Relaxed structures: CO

Hydrostatic pressure was applied to CO. The atoms and the lattice relaxed at each pressure.

CO (Pnma), relaxed in HSE06+D3 (VASP):
{"group": "Pnma", "cell": {"a": 7.528, "b": 5.855, "c": 3.991}, "sites": [["C", "4c", 0.1142, 0.25, 0.5585], ["O", "4c", 0.2321, 0.25, 0.3827]]}

CO (Pnma), relaxed in rev-vdW-DF2 (VASP):
{"group": "Pnma", "cell": {"a": 7.545, "b": 5.667, "c": 3.91}, "sites": [["C", "4c", 0.1088, 0.25, 0.5632], ["O", "4c", 0.2296, 0.25, 0.3871]]}

CO (Pnma), relaxed in r2SCAN+D3(BJ) (VASP):
{"group": "Pnma", "cell": {"a": 7.427, "b": 5.515, "c": 3.861}, "sites": [["C", "4c", 0.1086, 0.25, 0.5646], ["O", "4c", 0.2299, 0.25, 0.3855]]}

CO (Pnma), relaxed in BEEF-vdW (VASP):
{"group": "Pnma", "cell": {"a": 7.585, "b": 5.97, "c": 4.01}, "sites": [["C", "4c", 0.1178, 0.25, 0.5675], ["O", "4c", 0.2359, 0.25, 0.391]]}

CO (Pnma), at 0.5 GPa, relaxed in HSE06+D3 (VASP):
{"group": "Pnma", "cell": {"a": 7.387, "b": 5.591, "c": 3.825}, "sites": [["C", "4c", 0.1087, 0.25, 0.5633], ["O", "4c", 0.2331, 0.25, 0.3908]]}

CO (Pnma), at 0.5 GPa, relaxed in rev-vdW-DF2 (VASP):
{"group": "Pnma", "cell": {"a": 7.408, "b": 5.428, "c": 3.732}, "sites": [["C", "4c", 0.1029, 0.25, 0.5688], ["O", "4c", 0.2295, 0.25, 0.3939]]}

CO (Pnma), at 0.5 GPa, relaxed in r2SCAN+D3(BJ) (VASP):
{"group": "Pnma", "cell": {"a": 7.384, "b": 5.318, "c": 3.671}, "sites": [["C", "4c", 0.1032, 0.25, 0.5695], ["O", "4c", 0.2303, 0.25, 0.3956]]}

CO (Pnma), at 0.5 GPa, relaxed in BEEF-vdW (VASP):
{"group": "Pnma", "cell": {"a": 7.439, "b": 5.782, "c": 3.895}, "sites": [["C", "4c", 0.1149, 0.25, 0.5726], ["O", "4c", 0.2369, 0.25, 0.3947]]}

CO (Pnma), at 1 GPa, relaxed in HSE06+D3 (VASP):
{"group": "Pnma", "cell": {"a": 7.342, "b": 5.423, "c": 3.698}, "sites": [["C", "4c", 0.1024, 0.25, 0.5667], ["O", "4c", 0.2303, 0.25, 0.396]]}

CO (Pnma), at 1 GPa, relaxed in rev-vdW-DF2 (VASP):
{"group": "Pnma", "cell": {"a": 7.332, "b": 5.278, "c": 3.62}, "sites": [["C", "4c", 0.0995, 0.25, 0.5704], ["O", "4c", 0.2297, 0.25, 0.3972]]}

CO (Pnma), at 1 GPa, relaxed in r2SCAN+D3(BJ) (VASP):
{"group": "Pnma", "cell": {"a": 7.325, "b": 5.194, "c": 3.569}, "sites": [["C", "4c", 0.1003, 0.25, 0.5724], ["O", "4c", 0.2309, 0.25, 0.4014]]}

CO (Pnma), at 1 GPa, relaxed in BEEF-vdW (VASP):
{"group": "Pnma", "cell": {"a": 7.376, "b": 5.644, "c": 3.799}, "sites": [["C", "4c", 0.1114, 0.25, 0.5748], ["O", "4c", 0.2363, 0.25, 0.3972]]}

CO (Pnma), at 2 GPa, relaxed in HSE06+D3 (VASP):
{"group": "Pnma", "cell": {"a": 7.271, "b": 5.214, "c": 3.538}, "sites": [["C", "4c", 0.0981, 0.25, 0.5701], ["O", "4c", 0.2313, 0.25, 0.4052]]}

CO (Pnma), at 2 GPa, relaxed in rev-vdW-DF2 (VASP):
{"group": "Pnma", "cell": {"a": 7.251, "b": 5.082, "c": 3.465}, "sites": [["C", "4c", 0.0958, 0.25, 0.5714], ["O", "4c", 0.2318, 0.25, 0.405]]}

CO (Pnma), at 2 GPa, relaxed in r2SCAN+D3(BJ) (VASP):
{"group": "Pnma", "cell": {"a": 7.222, "b": 5.035, "c": 3.437}, "sites": [["C", "4c", 0.0969, 0.25, 0.574], ["O", "4c", 0.2321, 0.25, 0.4058]]}

CO (Pnma), at 2 GPa, relaxed in BEEF-vdW (VASP):
{"group": "Pnma", "cell": {"a": 7.3, "b": 5.429, "c": 3.659}, "sites": [["C", "4c", 0.106, 0.25, 0.5782], ["O", "4c", 0.2358, 0.25, 0.4044]]}
